Monoclinic TlGaCl6 from first principles

TlGaCl6 was modelled from InAlCl6 (C2) by replacing Al by Ga, then replacing In by Tl.

How was it computed?
VASP relaxed the cell in HSE06+D3, with PBE PAW potentials (Cl, Ga_d, Tl_d), a 500 eV cutoff, Gaussian smearing of 0.02 eV, 25% exact exchange screened at 0.2 1/Å, and energies, forces and stresses corrected to twice the k-points along each axis by r2SCAN's change. That geometry also served for G0W0@HSE06 (VASP).

Computing times, on virtual CPUs of a shared AMD EPYC server
Method | k-points | One run
HSE06+D3 (VASP) | 2×2×2 | 6.8 min on 1 CPU
r2SCAN+D3(BJ) (VASP) | 5×5×4 | 3.4 min on 1 CPU
r2SCAN (VASP) | 5×5×4 | 4.7 min on 1 CPU
TM (VASP) | 5×5×4 | 4.8 min on 1 CPU
DD-r2SCANH (VASP) | 3×3×3 | 3.9 min on 8 CPUs
G0W0@HSE06 (VASP) | 3×3×2 | 26 min on 16 CPUs
evGW@r2SCAN (VASP) | 3×3×2 | 15 min on 16 CPUs
HSE06+BSE (VASP) | 5×5×4 | 16 min on 16 CPUs
One run is the wall time to compute the 8-atom cell from scratch, at fixed geometry with those k-points, plus any analysis of its bands, orbitals and charges, which differs between methods. One run of DD-r2SCANH (VASP) leaves out the run for its permittivity. Semilocal runs correct the energies, forces and stresses of HSE06+D3 (VASP) for a coarse k-mesh, and a single run's time leaves them out. The time of a method with +BSE in its name includes its semilocal bands and screening, but not the run whose gap it borrows.

The G0W0@HSE06 k-mesh misses a band edge, which was reached by a step of 0.09 eV along the r2SCAN+D3(BJ) bands. Spin-orbit coupling is left out of the properties listed below, though the crystal holds Tl. Optical values are for the mean permittivity over polarisations, from direct transitions, broadened by 0.1 eV or more, and lack excitons, local fields and phonons. They have a k-mesh of their own, which can leave them a few per cent off. For G0W0@HSE06 they come from the transitions of r2SCAN+D3(BJ), all moved by the difference between the direct gaps, which can jump by a few tenths of an eV where that gap changes its k-point or its bands. For HSE06+D3 they come from its own bands, often on a coarser mesh. The onset of absorption is not the band gap. In tests on known crystals, it was typically 23% too low in PBEsol and 8% too low in r2SCAN, but 9% too high with the hybrid HSE06. HSE06+D3 (VASP): In tests on layered crystals, this functional mostly had a layer's own lattice within 1%, but put the layers 2 to 3% too far apart. The HSE06+D3 k-mesh is coarse, which can put its gap about 0.1 eV off.

Where are the atoms?
The crystal is monoclinic (C2). Its primitive cell in JSON:
{"lattice_angstrom": [[3.1824, -5.5049, 0.0016], [3.1824, 5.5049, 0.0016], [-2.0884, 0.0, 6.0549]], "species": ["Ga", "Cl", "Cl", "Cl", "Cl", "Cl", "Cl", "Tl"], "fractional": [[0.3334, 0.6666, 0.0], [0.3969, 0.0381, 0.2332], [0.9619, 0.6031, 0.7668], [0.5658, 0.8905, 0.772], [0.1095, 0.4342, 0.228], [0.7156, 0.7519, 0.2316], [0.2481, 0.2844, 0.7684], [0.0003, 0.9997, 0.0]]}

What does the calculation predict?
Band gap (eV): HSE06+D3 gives 3.70, G0W0@HSE06 gives 4.92
Volume per atom (Å³): HSE06+D3 gives 26.52
Onset of strong absorption (10 per μm), in eV: HSE06+D3 gives 4.18, G0W0@HSE06 gives 5.21

In HSE06+D3 the gap is indirect; the conduction edge is mainly Tl s and Cl p. evGW@r2SCAN tends to overestimate gaps. The self-consistent evGW@r2SCAN in the program VASP gives a band gap of 5.29 eV. LDA in the program GPAW disagrees on the volume per atom, giving 23.85 Å³. Rev-vdW-DF2 in the program VASP disagrees on the band gap, giving 2.15 eV. Excitons were added by the Bethe-Salpeter equation (HSE06+BSE, in VASP), on r2SCAN bands moved rigidly to the gap of HSE06+D3. In tests, such excitons' binding energies lay 10 to 90% above those of published calculations. The ions are held still. In a polar crystal their screening weakens the real binding, at times severalfold if it is well under 1 eV. HSE06's gap is often 1 to 3 eV too narrow in a wide-gap crystal, and about 1 eV in a thin film, which puts the excitons too low by as much, and an index up to 15% too high. In HSE06+BSE, the lowest direct exciton's binding energy is 1.22 eV and the lowest bright exciton's energy is 3.07 eV. The binding energy counts from the smallest direct gap, and that exciton is dark or weak.

What is known of its stability?
At 0 K, rev-vdW-DF2 in the program VASP finds no imaginary vibration at the zone centre.